ZnAu2Ga (P63/mmc)

ZnAu2Ga was built from MgAu2Ga (P63/mmc) by replacing Mg by Zn.

VASP relaxed the cell in r2SCAN, with PBE PAW potentials (Zn, Ga_d, Au), a 450 eV cutoff, Gaussian smearing of 0.1 eV. A copy was also relaxed with PBEsol (Quantum ESPRESSO).

Computing times, on virtual CPUs of a shared Intel Xeon server
Method | k-points | One run
r2SCAN (VASP) | 11×11×5 | not given
r2SCAN (GPAW) | 11×11×5 | 2.2 min on 8 CPUs
PBEsol (Quantum ESPRESSO) | 11×11×5 | not given
SCAN (VASP) | 11×11×5 | not given
MN12-L (VASP) | 11×11×5 | not given
One run is the wall time to compute the 8-atom cell from scratch, at fixed geometry with those k-points, plus any analysis of its bands, orbitals and charges, which differs between methods.

A machine-learned potential finds that this structure, once disturbed, distorts and gains at least 9 meV per atom. The density of states is a broadened average over interpolated bands, and can be 20% or more from the value at the Fermi level itself.

The crystal is hexagonal (P63/mmc). Its primitive cell in extended XYZ format, in Å:
8
Lattice="4.3202 0 0 -2.1601 3.7414 0 0 0 8.6285" pbc="T T T"
Zn 0 2.494 2.157
Zn 2.16 1.247 6.471
Ga 0 0 0
Ga 0 0 4.314
Au 0 2.494 5.119
Au 2.16 1.247 3.51
Au 2.16 1.247 0.805
Au 0 2.494 7.824

Property | r2SCAN | PBEsol
Formation energy (eV/atom) | −0.141 | −0.157
Volume per atom (Å³) | 17.43 | 17.05
Density of states at E_F (states/eV per atom) | 0.18 | 0.19

It has no band gap in r2SCAN. The machine-learned potential SevenNet-l3i5 has no result, as it relaxes the crystal to another structure.